Relaxed structures: InGaSe2

One point defect at a time was put into a sheet of InGaSe2: Ga vacancy; In-on-Ga antisite; Se vacancy (next to 1 Ga and 2 In). The perfect cell has 48 atoms. Its lattice was held, and the atoms relaxed.

A sheet of InGaSe2, relaxed in r2SCAN:
48
Lattice="11.6789 10.551 0 -11.6789 10.551 0 0 0 16.1288" pbc="T T F"
Se -1.946 2.173 6.427
Se 1.946 2.173 6.427
Se -7.786 7.448 6.427
Se -3.893 7.448 6.427
Se 0 7.448 6.427
Se 3.893 7.448 6.427
Se 7.786 7.448 6.427
Se -5.839 12.724 6.427
Se -1.946 12.724 6.427
Se 1.946 12.724 6.427
Se 5.839 12.724 6.427
Se 0 17.999 6.427
Ga 0 1.366 7.739
Ga -5.839 6.642 7.739
Ga -1.946 6.642 7.739
Ga 1.946 6.642 7.739
Ga 5.839 6.642 7.739
Ga -7.786 11.917 7.739
Ga -3.893 11.917 7.739
Ga 0 11.917 7.739
Ga 3.893 11.917 7.739
Ga 7.786 11.917 7.739
Ga -1.946 17.192 7.739
Ga 1.946 17.192 7.739
In -1.946 4.103 8.353
In 1.946 4.103 8.353
In -7.786 9.378 8.353
In -3.893 9.378 8.353
In 0 9.378 8.353
In 3.893 9.378 8.353
In 7.786 9.378 8.353
In -5.839 14.654 8.353
In -1.946 14.654 8.353
In 1.946 14.654 8.353
In 5.839 14.654 8.353
In 0 19.929 8.353
Se 0 2.909 9.691
Se -5.839 8.185 9.691
Se -1.946 8.185 9.691
Se 1.946 8.185 9.691
Se 5.839 8.185 9.691
Se -7.786 13.46 9.691
Se -3.893 13.46 9.691
Se 0 13.46 9.691
Se 3.893 13.46 9.691
Se 7.786 13.46 9.691
Se -1.946 18.735 9.691
Se 1.946 18.735 9.691

A sheet of InGaSe2, relaxed in PBEsol:
48
Lattice="11.5777 10.5123 0 -11.5777 10.5123 0 0 0 16.1288" pbc="T T F"
Se -1.93 2.171 6.42
Se 1.93 2.171 6.42
Se -7.718 7.427 6.42
Se -3.859 7.427 6.42
Se 0 7.427 6.42
Se 3.859 7.427 6.42
Se 7.718 7.427 6.42
Se -5.789 12.683 6.42
Se -1.93 12.683 6.42
Se 1.93 12.683 6.42
Se 5.789 12.683 6.42
Se 0 17.939 6.42
Ga 0 1.362 7.748
Ga -5.789 6.618 7.748
Ga -1.93 6.618 7.748
Ga 1.93 6.618 7.748
Ga 5.789 6.618 7.748
Ga -7.718 11.874 7.748
Ga -3.859 11.874 7.748
Ga 0 11.874 7.748
Ga 3.859 11.874 7.748
Ga 7.718 11.874 7.748
Ga -1.93 17.13 7.748
Ga 1.93 17.13 7.748
In -1.93 4.084 8.343
In 1.93 4.084 8.343
In -7.718 9.34 8.343
In -3.859 9.34 8.343
In 0 9.34 8.343
In 3.859 9.34 8.343
In 7.718 9.34 8.343
In -5.789 14.596 8.343
In -1.93 14.596 8.343
In 1.93 14.596 8.343
In 5.789 14.596 8.343
In 0 19.852 8.343
Se 0 2.895 9.699
Se -5.789 8.152 9.699
Se -1.93 8.152 9.699
Se 1.93 8.152 9.699
Se 5.789 8.152 9.699
Se -7.718 13.408 9.699
Se -3.859 13.408 9.699
Se 0 13.408 9.699
Se 3.859 13.408 9.699
Se 7.718 13.408 9.699
Se -1.93 18.664 9.699
Se 1.93 18.664 9.699

A neutral Ga vacancy in a sheet of InGaSe2, 48-atom cell, spin-polarized, relaxed in r2SCAN:
47
Lattice="11.6789 10.551 0 -11.6789 10.551 0 0 0 16.1288" pbc="T T F"
Se 0 18.35 6.245
Se 0 7.262 6.393
Se -3.87 7.375 6.4
Se 3.87 7.375 6.4
Se -7.753 7.554 6.425
Se 7.753 7.554 6.425
Se -5.852 12.641 6.437
Se 5.852 12.641 6.437
Se -1.942 12.728 6.386
Se 1.942 12.728 6.386
Se -9.909 12.13 6.957
Se 9.909 12.13 6.957
Ga -1.849 17.443 7.647
Ga 1.849 17.443 7.647
Ga -1.949 6.423 7.696
Ga 1.949 6.423 7.696
Ga -5.84 6.615 7.668
Ga 5.84 6.615 7.668
Ga -3.856 11.907 7.732
Ga 0 11.899 7.695
Ga 3.856 11.907 7.732
Ga -7.681 11.837 7.911
Ga 7.681 11.837 7.911
In 0 20.621 7.883
In 0 9.273 8.249
In -1.897 14.801 8.211
In 1.897 14.801 8.211
In -3.849 9.304 8.343
In 3.849 9.304 8.343
In -5.826 14.634 8.27
In 5.826 14.634 8.27
In -1.802 3.84 8.513
In 1.802 3.84 8.513
In -7.641 9.337 8.494
In 7.641 9.337 8.494
Se -1.749 19.103 9.475
Se 1.749 19.103 9.475
Se -1.914 8.05 9.613
Se 1.914 8.05 9.613
Se 0 13.53 9.571
Se -3.81 13.555 9.591
Se 3.81 13.555 9.591
Se -5.747 8.01 9.724
Se 5.747 8.01 9.724
Se -7.688 13.496 9.737
Se 7.688 13.496 9.737
Se 0 3.682 10.304

A neutral Ga vacancy in a sheet of InGaSe2, 48-atom cell, spin-polarized, relaxed in PBEsol:
47
Lattice="11.5777 10.5123 0 -11.5777 10.5123 0 0 0 16.1288" pbc="T T F"
Se 0 18.291 6.236
Se 0 7.234 6.393
Se -3.835 7.35 6.396
Se 3.835 7.35 6.396
Se -7.687 7.526 6.419
Se 7.687 7.526 6.419
Se -5.804 12.604 6.426
Se 5.804 12.604 6.426
Se -1.923 12.69 6.378
Se 1.923 12.69 6.378
Se -1.733 1.586 6.959
Se 1.733 1.586 6.959
Ga -1.934 6.394 7.712
Ga 1.934 6.394 7.712
Ga -5.789 6.591 7.68
Ga 5.789 6.591 7.68
Ga -3.824 11.864 7.734
Ga 0 11.85 7.702
Ga 3.824 11.864 7.734
Ga -1.827 17.375 7.652
Ga 1.827 17.375 7.652
Ga -7.617 11.795 7.909
Ga 7.617 11.795 7.909
In 0 20.539 7.88
In 0 9.232 8.237
In -1.876 14.741 8.2
In 1.876 14.741 8.2
In -3.817 9.267 8.327
In 3.817 9.267 8.327
In -5.776 14.575 8.265
In 5.776 14.575 8.265
In -1.785 3.821 8.519
In 1.785 3.821 8.519
In -7.577 9.297 8.477
In 7.577 9.297 8.477
Se -1.721 19.029 9.48
Se 1.721 19.029 9.48
Se -1.899 8.02 9.62
Se 1.899 8.02 9.62
Se -3.773 13.5 9.597
Se 0 13.471 9.579
Se 3.773 13.5 9.597
Se -5.694 7.983 9.73
Se 5.694 7.983 9.73
Se -7.617 13.436 9.747
Se 7.617 13.436 9.747
Se 0 3.727 10.325

A neutral In-on-Ga antisite in a sheet of InGaSe2, 48-atom cell, relaxed in r2SCAN:
48
Lattice="11.6789 10.551 0 -11.6789 10.551 0 0 0 16.1288" pbc="T T F"
Se -2.087 2.297 6.332
Se 2.087 2.297 6.332
Se -7.787 7.43 6.41
Se 7.787 7.43 6.41
Se -3.9 7.478 6.43
Se 0 7.469 6.449
Se 3.9 7.478 6.43
Se -5.784 12.729 6.426
Se 5.784 12.729 6.426
Se 0 17.909 6.424
Se -1.932 12.706 6.452
Se 1.932 12.706 6.452
In 0 1.326 7.651
Ga -5.837 6.646 7.737
Ga 5.837 6.646 7.737
Ga -1.96 6.662 7.746
Ga 1.96 6.662 7.746
Ga -7.755 11.937 7.697
Ga 7.755 11.937 7.697
Ga -1.974 17.145 7.732
Ga 1.974 17.145 7.732
Ga -3.877 11.913 7.765
Ga 0 11.905 7.776
Ga 3.877 11.913 7.765
In -7.796 9.386 8.315
In 7.796 9.386 8.315
In -1.98 4.134 8.351
In 1.98 4.134 8.351
In -3.893 9.383 8.379
In 0 9.374 8.398
In 3.893 9.383 8.379
In -1.951 14.626 8.379
In 1.951 14.626 8.379
In -5.829 14.656 8.361
In 5.829 14.656 8.361
In 0 19.784 8.372
Se 0 3.043 9.712
Se -5.862 8.196 9.683
Se -1.956 8.182 9.719
Se 1.956 8.182 9.719
Se 5.862 8.196 9.683
Se -7.777 13.441 9.68
Se 7.777 13.441 9.68
Se -3.9 13.454 9.721
Se 0 13.458 9.726
Se 3.9 13.454 9.721
Se -1.985 18.686 9.693
Se 1.985 18.686 9.693

A neutral In-on-Ga antisite in a sheet of InGaSe2, 48-atom cell, relaxed in PBEsol:
48
Lattice="11.5777 10.5123 0 -11.5777 10.5123 0 0 0 16.1288" pbc="T T F"
Se -2.065 2.29 6.332
Se 2.065 2.29 6.332
Se -7.719 7.412 6.404
Se 0 7.445 6.44
Se 7.719 7.412 6.404
Se -3.867 7.457 6.422
Se 3.867 7.457 6.422
Se -5.738 12.687 6.419
Se -1.917 12.666 6.441
Se 1.917 12.666 6.441
Se 5.738 12.687 6.419
Se 0 17.855 6.421
In 0 1.323 7.674
Ga -5.786 6.623 7.744
Ga 5.786 6.623 7.744
Ga -7.689 11.892 7.711
Ga 7.689 11.892 7.711
Ga -1.957 17.084 7.741
Ga 1.957 17.084 7.741
Ga -1.944 6.639 7.753
Ga 1.944 6.639 7.753
Ga -3.844 11.87 7.771
Ga 0 11.862 7.779
Ga 3.844 11.87 7.771
In -1.965 4.115 8.341
In 1.965 4.115 8.341
In -7.729 9.347 8.308
In 7.729 9.347 8.308
In -5.779 14.598 8.348
In 5.779 14.598 8.348
In -3.86 9.345 8.367
In 0 9.336 8.383
In 3.86 9.345 8.367
In -1.934 14.569 8.366
In 1.934 14.569 8.366
In 0 19.71 8.372
Se 0 3.034 9.723
Se -1.938 8.15 9.724
Se 1.938 8.15 9.724
Se -5.81 8.162 9.691
Se 5.81 8.162 9.691
Se -7.708 13.39 9.69
Se -3.867 13.402 9.726
Se 0 13.404 9.729
Se 3.867 13.402 9.726
Se 7.708 13.39 9.69
Se -1.971 18.613 9.704
Se 1.971 18.613 9.704

A neutral Se vacancy (next to 1 Ga and 2 In) in a sheet of InGaSe2, 48-atom cell, relaxed in r2SCAN:
47
Lattice="11.6789 10.551 0 -11.6789 10.551 0 0 0 16.1288" pbc="T T F"
Se -1.969 2.093 6.102
Se 1.969 2.093 6.102
Se 0 7.56 6.3
Se -3.923 7.41 6.403
Se 3.923 7.41 6.403
Se -7.813 7.326 6.537
Se 7.813 7.326 6.537
Se -5.838 12.77 6.455
Se 5.838 12.77 6.455
Se -1.937 12.825 6.595
Se 1.937 12.825 6.595
Se 0 18.025 6.621
Ga 0 1.479 7.476
Ga -1.893 6.574 7.583
Ga 1.893 6.574 7.583
Ga -7.87 11.915 7.59
Ga 7.87 11.915 7.59
Ga -5.806 6.618 7.822
Ga 5.806 6.618 7.822
Ga -3.917 11.934 7.798
Ga 3.917 11.934 7.798
Ga 0 11.94 7.878
Ga -1.931 17.224 7.961
Ga 1.931 17.224 7.961
In -1.527 3.972 8.074
In 1.527 3.972 8.074
In -7.764 9.401 8.293
In -3.857 9.355 8.311
In 0 9.351 8.342
In 3.857 9.355 8.311
In 7.764 9.401 8.293
In -6.019 14.63 8.435
In 6.019 14.63 8.435
In 0 20.09 8.429
In -1.981 14.673 8.6
In 1.981 14.673 8.6
Se -8.165 13.443 9.532
Se 8.165 13.443 9.532
Se -1.941 8.058 9.599
Se 1.941 8.058 9.599
Se -5.833 8.249 9.692
Se 5.833 8.249 9.692
Se -4.039 13.44 9.779
Se 4.039 13.44 9.779
Se -1.958 18.928 9.774
Se 1.958 18.928 9.774
Se 0 13.426 9.876

A neutral Se vacancy (next to 1 Ga and 2 In) in a sheet of InGaSe2, 48-atom cell, relaxed in PBEsol:
47
Lattice="11.5777 10.5123 0 -11.5777 10.5123 0 0 0 16.1288" pbc="T T F"
Se -1.953 2.094 6.099
Se 1.953 2.094 6.099
Se 0 7.539 6.295
Se -3.888 7.39 6.397
Se 3.888 7.39 6.397
Se -5.787 12.724 6.449
Se 5.787 12.724 6.449
Se -7.745 7.307 6.528
Se 7.745 7.307 6.528
Se -1.919 12.78 6.586
Se 1.919 12.78 6.586
Se 0 17.975 6.614
Ga 0 1.478 7.499
Ga -1.874 6.55 7.592
Ga 1.874 6.55 7.592
Ga -7.807 11.872 7.6
Ga 7.807 11.872 7.6
Ga -5.755 6.595 7.827
Ga 5.755 6.595 7.827
Ga -3.884 11.889 7.806
Ga 3.884 11.889 7.806
Ga 0 11.894 7.885
Ga -1.914 17.163 7.964
Ga 1.914 17.163 7.964
In -1.516 3.955 8.069
In 1.516 3.955 8.069
In -3.823 9.316 8.304
In 0 9.312 8.335
In 3.823 9.316 8.304
In -7.698 9.362 8.287
In 7.698 9.362 8.287
In -5.969 14.572 8.422
In 5.969 14.572 8.422
In 0 20.014 8.426
In -1.962 14.616 8.583
In 1.962 14.616 8.583
Se -8.099 13.394 9.543
Se 8.099 13.394 9.543
Se -1.924 8.021 9.607
Se 1.924 8.021 9.607
Se -5.784 8.214 9.701
Se 5.784 8.214 9.701
Se -4.003 13.39 9.781
Se 4.003 13.39 9.781
Se -1.942 18.853 9.783
Se 1.942 18.853 9.783
Se 0 13.375 9.879
